Crystal record: NiZn4 (I4/mmm)

This crystal was built from AuGa4 (Aea2; itself made from AuSn4 by substitution) by replacing Au by Ni, then replacing Ga by Zn.

Structure relaxed by PBEsol in our DFT code. Relaxed separately: the machine-learned potential PET-OMat-S.

Computing times, on virtual CPUs of a shared Intel Xeon (Granite Rapids) server
Method | k-points | One run
PBEsol (our DFT code) | 11×11×11 | 48 s on 1 CPU
PET-OMat-S | n/a | under 1 s on 1 CPU
One run is the wall time to compute the 5-atom cell from scratch, at fixed geometry with those k-points, plus any analysis of its bands, orbitals and charges, which differs between methods.

A machine-learned potential finds that this structure, once disturbed, distorts and gains at least 131 meV per atom. The density of states is a broadened average over interpolated bands, and can be 20% or more from the value at the Fermi level itself. The properties listed below are for a state with no moment on Ni.

Property | PBEsol | PET-OMat-S
Formation energy (eV/atom) | 0.139 | 0.066
Volume per atom (Å³) | 15.79 | 16.91
Density of states at E_F (states/eV per atom) | 0.41 | n/a
Highest phonon at Γ (cm⁻¹) | 249 | 239

It has no band gap in PBEsol. Local-orbital PBEsol in the program SIESTA disagrees on the formation energy, giving 0.318 eV/atom.

At 0 K, PBEsol finds it unstable against strain, though PBEsol in the program VASP finds no imaginary vibration at the zone centre. In PBEsol it is unstable against its elements.

Tetragonal, I4/mmm (No. 139), with a = 3.818 Å, c = 10.833 Å
Zn 8g (0, 1/2, 0.1330)
Ni 2a (0, 0, 0)